Relaxed structures: GeBiSb3Te7

In GeBiSb3Te7, every Te atom was replaced by S or Se. Each began in the structure of GeBiSb3Te7, and the atoms and the lattice relaxed within its symmetry.

GeBiSb3Te7 (P3m1), relaxed in rev-vdW-DF2 (Quantum ESPRESSO):
{"group": "P3m1", "cell": {"a": 4.327, "c": 23.668}, "sites": [["Bi", "1b", "1/3", "2/3", 0.3437], ["Ge", "1a", 0, 0, 0.5032], ["Sb", "1b", "1/3", "2/3", 0.0819], ["Sb", "1c", "2/3", "1/3", 0.6578], ["Sb", "1c", "2/3", "1/3", 0.9149], ["Te", "1a", 0, 0, 0.2681], ["Te", "1a", 0, 0, 0.73], ["Te", "1a", 0, 0, 0.9982], ["Te", "1b", "1/3", "2/3", 0.5734], ["Te", "1b", "1/3", "2/3", 0.8422], ["Te", "1c", "2/3", "1/3", 0.1544], ["Te", "1c", "2/3", "1/3", 0.4323]]}

GeBiSb3S7 (P3m1), relaxed in rev-vdW-DF2 (Quantum ESPRESSO):
{"group": "P3m1", "cell": {"a": 3.925, "c": 21.539}, "sites": [["Bi", "1b", "1/3", "2/3", 0.3429], ["Ge", "1a", 0, 0, 0.5032], ["S", "1a", 0, 0, 0.2727], ["S", "1a", 0, 0, 0.7249], ["S", "1a", 0, 0, 0.9983], ["S", "1b", "1/3", "2/3", 0.5735], ["S", "1b", "1/3", "2/3", 0.8473], ["S", "1c", "2/3", "1/3", 0.1495], ["S", "1c", "2/3", "1/3", 0.4324], ["Sb", "1b", "1/3", "2/3", 0.0826], ["Sb", "1c", "2/3", "1/3", 0.6585], ["Sb", "1c", "2/3", "1/3", 0.9143]]}

GeBiSb3Se7 (P3m1), relaxed in rev-vdW-DF2 (Quantum ESPRESSO):
{"group": "P3m1", "cell": {"a": 4.071, "c": 22.337}, "sites": [["Bi", "1b", "1/3", "2/3", 0.3427], ["Ge", "1a", 0, 0, 0.5031], ["Sb", "1b", "1/3", "2/3", 0.0827], ["Sb", "1c", "2/3", "1/3", 0.6586], ["Sb", "1c", "2/3", "1/3", 0.9144], ["Se", "1a", 0, 0, 0.2698], ["Se", "1a", 0, 0, 0.7281], ["Se", "1a", 0, 0, 0.9984], ["Se", "1b", "1/3", "2/3", 0.5736], ["Se", "1b", "1/3", "2/3", 0.8444], ["Se", "1c", "2/3", "1/3", 0.1524], ["Se", "1c", "2/3", "1/3", 0.4319]]}
